Relaxed structures: HgTe

In HgTe, every Te atom was replaced by S or Se. Each began in the structure of HgTe, and the atoms and the lattice relaxed within its symmetry.

HgTe (F-43m), relaxed in MS-PBEl (VASP):
{"group": "F-43m", "cell": {"a": 6.556}, "sites": [["Hg", "4a", 0, 0, 0], ["Te", "4c", 0.25, 0.25, 0.25]]}

HgS (F-43m), relaxed in AM05 (VASP):
{"group": "F-43m", "cell": {"a": 5.906}, "sites": [["Hg", "4a", 0, 0, 0], ["S", "4c", 0.25, 0.25, 0.25]]}

HgS (F-43m), relaxed in MS-PBEl (VASP):
{"group": "F-43m", "cell": {"a": 5.966}, "sites": [["Hg", "4a", 0, 0, 0], ["S", "4c", 0.25, 0.25, 0.25]]}

HgSe (F-43m), relaxed in AM05 (VASP):
{"group": "F-43m", "cell": {"a": 6.167}, "sites": [["Hg", "4a", 0, 0, 0], ["Se", "4c", 0.25, 0.25, 0.25]]}

HgSe (F-43m), relaxed in MS-PBEl (VASP):
{"group": "F-43m", "cell": {"a": 6.207}, "sites": [["Hg", "4a", 0, 0, 0], ["Se", "4c", 0.25, 0.25, 0.25]]}
